Computed properties of IrCo2RuSi4 (Pm)

IrCo2RuSi4 was derived from IrCo2NiSi4 (Pm; itself made from NiSi by substitution) by replacing Ni by Ru.

How was it computed?
VASP relaxed the cell in PBEsol, with PBE PAW potentials (Si, Co, Ru_pv, Ir), a 450 eV cutoff, Gaussian smearing of 0.1 eV. A copy was also relaxed with the machine-learned potential MACE-MPA-0.

Computing times, on virtual CPUs of a shared Intel Xeon (Granite Rapids) server
Method | k-points | One run
PBEsol (VASP) | 7×11×6 | 2.7 min on 2 CPUs
MACE-MPA-0 | n/a | under 1 s on 1 CPU
One run is the wall time to compute the 8-atom cell from scratch, at fixed geometry with those k-points, plus any analysis of its bands, orbitals and charges, which differs between methods.

The density of states is a broadened average over interpolated bands, and can be 20% or more from the value at the Fermi level itself. The properties listed below are for a state with no moment on Co.

Where are the atoms?
The crystal is monoclinic, Pm (No. 6), with a = 5.481 Å, b = 2.938 Å, c = 6.200 Å, β = 90.7°. Its sites are Si 1b (0.798, 1/2, 0.444), 1a (0.204, 0, 0.548), 1b (0.323, 1/2, 0.065), 1a (0.672, 0, 0.944); Co 1a (0.507, 0, 0.299), 1b (0.495, 1/2, 0.702); Ru 1a (0.005, 0, 0.200); Ir 1b (0.995, 1/2, 0.799).

What does the calculation predict?
Method | Formation energy (eV/atom) | Volume per atom (Å³) | Bulk modulus (GPa) | Density of states at E_F (states/eV per atom)
PBEsol | −0.648 | 12.48 | n/a | 0.37
MACE-MPA-0 | −0.569 | 12.90 | 186 | n/a

It has no band gap in PBEsol.

What is known of its stability?
At 0 K, MACE-MPA-0 finds no imaginary vibration in a supercell of 32 atoms.